Ga5BO9 (C2)

Ga5BO9 was derived from B2O3 (P3121) by replacing 83.3% of the B by Ga in an ordered pattern.

How was it computed?
We optimised the atoms and lattice with plane-wave r2SCAN in VASP, keeping the symmetry. We then ran the hybrid HSE06@PBE (GPAW) on the result. For comparison we relaxed it with PBEsol (VASP).

Computing times, on virtual CPUs of a shared Intel Xeon server
Method | k-points | One run
r2SCAN (VASP) | 7×7×3 | not given
PBEsol (VASP) | 7×7×3 | not given
revTPSS (VASP) | 7×7×3 | not given
HSE06@PBE (GPAW) | 4×4×2 | 7.1 min on 4 CPUs
One run is the wall time to compute the 15-atom cell from scratch, at fixed geometry with those k-points, plus any analysis of its bands, orbitals and charges, which differs between methods.

An atom moved by 0.9 Å as the cell relaxed, so its bonds may not be those that it was built with. The cell's proportions changed by 25% as it relaxed.

Where are the atoms?
{"space_group": "C2 (No. 5)", "abc_angstrom": [9.671, 4.563, 8.592], "angles": [90, 94.16, 90], "sites": [["Ga", "4c", 0.0857, 0.7507, 0.3363], ["Ga", "2a", 0, 0.4359, 0], ["Ga", "4c", 0.305, 0.4356, 0.1316], ["B", "2b", 0, 0.2561, 0.5], ["O", "4c", 0.1592, 0.2129, 0.0304], ["O", "4c", 0.0599, 0.1358, 0.3778], ["O", "4c", 0.2444, 0.139, 0.7055], ["O", "4c", 0.4603, 0.1967, 0.1574], ["O", "2b", 0, 0.5667, 0.5]]}

What does the calculation predict?
Property | Method and value
Band gap (eV) | r2SCAN gives 2.98, HSE06@PBE gives 4.20, PBEsol gives 2.38
Formation energy (eV/atom) | r2SCAN gives −2.091, PBEsol gives −1.959
Volume per atom (Å³) | r2SCAN gives 12.60, PBEsol gives 12.60
Harmonic-mean electron mass (m_e) | r2SCAN gives 0.389, PBEsol gives 0.375

In r2SCAN the gap is nearly direct; the valence edge is mainly O p; the conduction edge is mainly Ga s and O s.

What is known of its stability?
At 0 K, the machine-learned potential SevenNet-l3i5 finds no imaginary vibration in a supercell of 60 atoms.